Relaxed structures: Ga2AlP2As

Films of Ga2AlP2As with (100) faces were cut to different thicknesses. Each has the bulk's composition, and bare surfaces. Indices refer to the conventional cell of the ordered crystal (I-4m2). The in-plane lattice was held at the bulk's, and all atoms relaxed.

The (100) surface of Ga2AlP2As (I-4m2), 3.9 Å film, relaxed in PBEsol (VASP):
12
Lattice="3.9096 0 0 0 16.5164 0 0 0 14.9531" pbc="T T F"
P 0 1.311 5.866
As 0 11.894 6.214
Al 1.955 0.343 6.703
P 0 6.77 6.872
Ga 1.955 11.105 7.397
Ga 0 13.997 7.362
Ga 0 2.847 7.556
Ga 1.955 5.738 7.591
P 1.955 15.028 8.081
Al 0 8.602 8.25
As 1.955 3.636 8.739
P 1.955 9.57 9.087

The (100) surface of Ga2AlP2As (I-4m2), 5.9 Å film, relaxed in PBEsol (VASP):
18
Lattice="3.9096 0 0 0 16.5164 0 0 0 16.9061" pbc="T T F"
As 0 12.433 6.21
P 0 1.317 6.311
P 0 6.941 6.332
Al 1.955 0.173 6.866
Ga 1.955 5.783 6.867
Ga 1.955 11.189 6.863
Ga 0 2.408 8.453
As 1.955 3.909 8.453
Al 0 8.068 8.453
P 1.955 9.452 8.453
Ga 0 13.551 8.453
P 1.955 14.941 8.453
Al 1.955 0.173 10.04
Ga 1.955 5.783 10.039
Ga 1.955 11.189 10.043
P 0 1.317 10.595
P 0 6.941 10.574
As 0 12.433 10.697

The (100) surface of Ga2AlP2As (I-4m2), 7.8 Å film, relaxed in PBEsol (VASP):
24
Lattice="3.9096 0 0 0 16.5164 0 0 0 18.8592" pbc="T T F"
P 0 1.276 6.254
P 0 7.012 6.303
As 0 12.4 6.254
Ga 1.955 5.887 6.901
Al 1.955 0.213 6.962
Ga 1.955 11.226 7.04
Ga 0 2.543 8.244
As 1.955 3.999 8.4
Al 0 8.145 8.377
Ga 0 13.646 8.384
P 1.955 15 8.527
P 1.955 9.493 8.586
P 0 1.235 10.274
P 0 6.741 10.332
Ga 1.955 5.388 10.476
As 0 12.257 10.459
Al 1.955 16.403 10.482
Ga 1.955 10.801 10.615
Ga 0 2.968 11.819
Al 0 8.471 11.898
Ga 0 14.146 11.958
As 1.955 4.141 12.606
P 1.955 9.535 12.605
P 1.955 15.271 12.557
